Relaxed structures: Hf5Ge3

In Hf5Ge3, one Ge atom in 12 was replaced by Be, V or W. All runs used one cell of 32 atoms, in which the atoms and the lattice relaxed.

Be substituting for Ge in Hf5Ge3 (P63/mcm), 1 in 12, relaxed in r2SCAN:
{"group": "Amm2", "cell": {"a": 11.08, "b": 13.709, "c": 7.943}, "sites": [["Be", "2a", 0, 0, 0.6105], ["Ge", "2b", 0.5, 0, 0.6112], ["Ge", "4c", 0.2484, 0, 0.3903], ["Ge", "4d", 0, 0.1942, 0.1921], ["Ge", "4e", 0.5, 0.1949, 0.1952], ["Ge", "8f", 0.2494, 0.195, 0.8055], ["Hf", "2a", 0, 0, 0.2585], ["Hf", "2b", 0.5, 0, 0.2535], ["Hf", "4c", 0.2469, 0, 0.7481], ["Hf", "4d", 0, 0.1212, 0.869], ["Hf", "4e", 0.5, 0.1259, 0.8746], ["Hf", "8f", 0.1243, 0.1642, 0.5008], ["Hf", "8f", 0.2517, 0.1253, 0.1255], ["Hf", "8f", 0.3752, 0.1667, 0.5002]]}

Be substituting for Ge in Hf5Ge3 (P63/mcm), 1 in 12, relaxed in PBEsol:
{"group": "Amm2", "cell": {"a": 10.992, "b": 13.623, "c": 7.891}, "sites": [["Be", "2b", 0.5, 0, 0.6101], ["Ge", "2a", 0, 0, 0.6101], ["Ge", "4c", 0.2511, 0, 0.3909], ["Ge", "4d", 0, 0.1954, 0.1957], ["Ge", "4e", 0.5, 0.1947, 0.1926], ["Ge", "8f", 0.2508, 0.1955, 0.8051], ["Hf", "2a", 0, 0, 0.2525], ["Hf", "2b", 0.5, 0, 0.2573], ["Hf", "4c", 0.253, 0, 0.7491], ["Hf", "4d", 0, 0.1254, 0.875], ["Hf", "4e", 0.5, 0.121, 0.8695], ["Hf", "8f", 0.125, 0.1668, 0.5003], ["Hf", "8f", 0.2486, 0.1249, 0.1249], ["Hf", "8f", 0.3759, 0.164, 0.5009]]}

Be substituting for Ge in Hf5Ge3 (P63/mcm), 1 in 12, relaxed in HSE06:
{"group": "Amm2", "cell": {"a": 11.106, "b": 13.727, "c": 7.954}, "sites": [["Be", "2a", 0, 0, 0.6108], ["Ge", "2b", 0.5, 0, 0.6107], ["Ge", "4c", 0.2489, 0, 0.3905], ["Ge", "4d", 0, 0.1944, 0.1924], ["Ge", "4e", 0.5, 0.1951, 0.1954], ["Ge", "8f", 0.2493, 0.1952, 0.8053], ["Hf", "2a", 0, 0, 0.2589], ["Hf", "2b", 0.5, 0, 0.2537], ["Hf", "4c", 0.2474, 0, 0.7482], ["Hf", "4d", 0, 0.1213, 0.8689], ["Hf", "4e", 0.5, 0.126, 0.8745], ["Hf", "8f", 0.1244, 0.1642, 0.5006], ["Hf", "8f", 0.2518, 0.1255, 0.1255], ["Hf", "8f", 0.3753, 0.1668, 0.5002]]}

V substituting for Ge in Hf5Ge3 (P63/mcm), 1 in 12, relaxed in r2SCAN:
{"group": "Amm2", "cell": {"a": 11.124, "b": 13.778, "c": 7.959}, "sites": [["Ge", "2b", 0.5, 0, 0.6133], ["Ge", "4c", 0.2344, 0, 0.3966], ["Ge", "4d", 0, 0.1942, 0.1925], ["Ge", "4e", 0.5, 0.1952, 0.195], ["Ge", "8f", 0.2534, 0.1952, 0.8075], ["Hf", "2a", 0, 0, 0.2429], ["Hf", "2b", 0.5, 0, 0.2523], ["Hf", "4c", 0.2442, 0, 0.7504], ["Hf", "4d", 0, 0.1186, 0.8671], ["Hf", "4e", 0.5, 0.1261, 0.8757], ["Hf", "8f", 0.1248, 0.1682, 0.5016], ["Hf", "8f", 0.2554, 0.1241, 0.1274], ["Hf", "8f", 0.3756, 0.1645, 0.4999], ["V", "2a", 0, 0, 0.5917]]}

V substituting for Ge in Hf5Ge3 (P63/mcm), 1 in 12, relaxed in PBEsol:
{"group": "Amm2", "cell": {"a": 11.024, "b": 13.693, "c": 7.905}, "sites": [["Ge", "2a", 0, 0, 0.6122], ["Ge", "4c", 0.2641, 0, 0.3966], ["Ge", "4d", 0, 0.1958, 0.1955], ["Ge", "4e", 0.5, 0.1949, 0.1931], ["Ge", "8f", 0.2472, 0.1957, 0.807], ["Hf", "2a", 0, 0, 0.2515], ["Hf", "2b", 0.5, 0, 0.24], ["Hf", "4c", 0.2552, 0, 0.7515], ["Hf", "4d", 0, 0.1257, 0.8762], ["Hf", "4e", 0.5, 0.1184, 0.8681], ["Hf", "8f", 0.1247, 0.1645, 0.5], ["Hf", "8f", 0.2452, 0.124, 0.127], ["Hf", "8f", 0.3754, 0.1677, 0.5018], ["V", "2b", 0.5, 0, 0.591]]}

V substituting for Ge in Hf5Ge3 (P63/mcm), 1 in 12, relaxed in HSE06:
{"group": "Amm2", "cell": {"a": 11.162, "b": 13.792, "c": 7.971}, "sites": [["Ge", "2b", 0.5, 0, 0.6131], ["Ge", "4c", 0.2338, 0, 0.3968], ["Ge", "4d", 0, 0.1945, 0.1929], ["Ge", "4e", 0.5, 0.1953, 0.1951], ["Ge", "8f", 0.2537, 0.1955, 0.8072], ["Hf", "2a", 0, 0, 0.2454], ["Hf", "2b", 0.5, 0, 0.2531], ["Hf", "4c", 0.2446, 0, 0.7498], ["Hf", "4d", 0, 0.1184, 0.8666], ["Hf", "4e", 0.5, 0.1262, 0.8756], ["Hf", "8f", 0.1248, 0.168, 0.5017], ["Hf", "8f", 0.2559, 0.1241, 0.1271], ["Hf", "8f", 0.3757, 0.1644, 0.4999], ["V", "2a", 0, 0, 0.5909]]}

W substituting for Ge in Hf5Ge3 (P63/mcm), 1 in 12, relaxed in r2SCAN:
{"group": "Amm2", "cell": {"a": 11.145, "b": 13.793, "c": 7.971}, "sites": [["Ge", "2a", 0, 0, 0.6129], ["Ge", "4c", 0.2668, 0, 0.3965], ["Ge", "4d", 0, 0.1953, 0.1943], ["Ge", "4e", 0.5, 0.194, 0.1938], ["Ge", "8f", 0.2462, 0.1949, 0.8076], ["Hf", "2a", 0, 0, 0.2506], ["Hf", "2b", 0.5, 0, 0.2384], ["Hf", "4c", 0.2536, 0, 0.7496], ["Hf", "4d", 0, 0.1264, 0.8755], ["Hf", "4e", 0.5, 0.12, 0.8702], ["Hf", "8f", 0.1244, 0.164, 0.4992], ["Hf", "8f", 0.244, 0.124, 0.1279], ["Hf", "8f", 0.3746, 0.1692, 0.5026], ["W", "2b", 0.5, 0, 0.5892]]}

W substituting for Ge in Hf5Ge3 (P63/mcm), 1 in 12, relaxed in PBEsol:
{"group": "Amm2", "cell": {"a": 11.042, "b": 13.714, "c": 7.916}, "sites": [["Ge", "2a", 0, 0, 0.6118], ["Ge", "4c", 0.2651, 0, 0.3965], ["Ge", "4d", 0, 0.1958, 0.1949], ["Ge", "4e", 0.5, 0.1947, 0.1945], ["Ge", "8f", 0.2467, 0.1954, 0.8071], ["Hf", "2a", 0, 0, 0.2501], ["Hf", "2b", 0.5, 0, 0.2346], ["Hf", "4c", 0.2529, 0, 0.7508], ["Hf", "4d", 0, 0.126, 0.876], ["Hf", "4e", 0.5, 0.1198, 0.8711], ["Hf", "8f", 0.1247, 0.1642, 0.4994], ["Hf", "8f", 0.2447, 0.1241, 0.1276], ["Hf", "8f", 0.3748, 0.1686, 0.5028], ["W", "2b", 0.5, 0, 0.5879]]}

W substituting for Ge in Hf5Ge3 (P63/mcm), 1 in 12, relaxed in HSE06:
{"group": "Amm2", "cell": {"a": 11.184, "b": 13.8, "c": 7.989}, "sites": [["Ge", "2b", 0.5, 0, 0.6127], ["Ge", "4c", 0.2318, 0, 0.3972], ["Ge", "4d", 0, 0.1942, 0.1942], ["Ge", "4e", 0.5, 0.1953, 0.1941], ["Ge", "8f", 0.2542, 0.1952, 0.8073], ["Hf", "2a", 0, 0, 0.2416], ["Hf", "2b", 0.5, 0, 0.2504], ["Hf", "4c", 0.2461, 0, 0.7488], ["Hf", "4d", 0, 0.1199, 0.87], ["Hf", "4e", 0.5, 0.1264, 0.8752], ["Hf", "8f", 0.1253, 0.1693, 0.5028], ["Hf", "8f", 0.2565, 0.1235, 0.1277], ["Hf", "8f", 0.3756, 0.1637, 0.499], ["W", "2a", 0, 0, 0.5896]]}
